Relaxed structures: Mg2TiSiO6

A uniaxial stress strained Mg2TiSiO6 along [1-100]. Positive strain is tensile. Indices refer to the conventional cell of the ordered crystal (R3). The atoms and the rest of the lattice relaxed, so that the only stress is the imposed one.

Mg2TiSiO6 (R3), -1% uniaxial strain along [1-100], relaxed in PBE (VASP):
10
Lattice="-1.4122 2.4849 -4.5719 2.842 -0.0057 -4.5804 -1.4122 -2.4961 -4.578" pbc="T T T"
Si 0.019 -0.017 -11.637
Mg 0.005 -0.016 -8.765
O 0.028 -1.895 -7.945
O -1.607 0.917 -7.935
O 1.605 0.953 -7.942
O 1.457 -1.055 -5.846
O -1.603 -0.757 -5.847
O 0.175 1.788 -5.84
Mg 0.013 -0.003 -4.87
Ti -0.006 0.001 -2.024

Mg2TiSiO6 (R3), -2% uniaxial strain along [1-100], relaxed in PBE (VASP):
10
Lattice="-1.3924 2.4882 -4.576 2.8191 -0.0119 -4.593 -1.3921 -2.5116 -4.5887" pbc="T T T"
Si 0.038 -0.034 -11.659
Mg 0.01 -0.032 -8.786
O 0.036 -1.913 -7.965
O 1.594 0.948 -7.958
O -1.578 0.912 -7.945
O 1.449 -1.069 -5.859
O -1.571 -0.768 -5.861
O 0.18 1.786 -5.848
Mg 0.025 -0.007 -4.876
Ti -0.012 0.001 -2.03

Mg2TiSiO6 (R3), -3% uniaxial strain along [1-100], relaxed in PBE (VASP):
10
Lattice="-1.3729 2.4911 -4.5809 2.7957 -0.0186 -4.6062 -1.3722 -2.5272 -4.6007" pbc="T T T"
Si 0.056 -0.053 -11.684
Mg 0.015 -0.049 -8.808
O 0.044 -1.931 -7.987
O -1.549 0.906 -7.956
O 1.582 0.944 -7.976
O 1.441 -1.085 -5.873
O -1.54 -0.779 -5.877
O 0.185 1.784 -5.857
Mg 0.037 -0.012 -4.883
Ti -0.018 0.001 -2.037

Mg2TiSiO6 (R3), -3% uniaxial strain along [1-100], other dimensions held, relaxed in PBE (VASP):
10
Lattice="-1.3894 2.481 -4.5685 2.7789 0 -4.5685 -1.3894 -2.481 -4.5685" pbc="T T T"
Si 0.009 -0.003 -11.615
Mg -0.01 -0.012 -8.758
O 0.018 -1.876 -7.934
O -1.577 0.925 -7.927
O 1.558 0.958 -7.931
O 1.411 -1.046 -5.827
O -1.565 -0.739 -5.839
O 0.162 1.78 -5.829
Mg 0.011 0.008 -4.846
Ti -0.017 0.007 -2.02
